Relaxed structures: CaPbS2

In CaPbS2, every Pb atom was replaced by Ge, Sn or Ba. Each began in the structure of CaPbS2, and the atoms and the lattice relaxed within its symmetry.

CaBaS2 (R-3m), relaxed in PBEsol (Quantum ESPRESSO):
{"group": "R-3m", "cell": {"a": 4.226, "c": 20.86}, "sites": [["Ba", "3a", 0, 0, 0], ["Ca", "3b", 0, 0, 0.5], ["S", "6c", 0, 0, 0.2408]]}

CaSnS2 (R-3m), held on the lattice of CaPbS2, relaxed in PBEsol (Quantum ESPRESSO):
{"group": "R-3m", "cell": {"a": 4.069, "c": 20.215}, "sites": [["Ca", "3b", 0, 0, 0.5], ["S", "6c", 0, 0, 0.2466], ["Sn", "3a", 0, 0, 0]]}
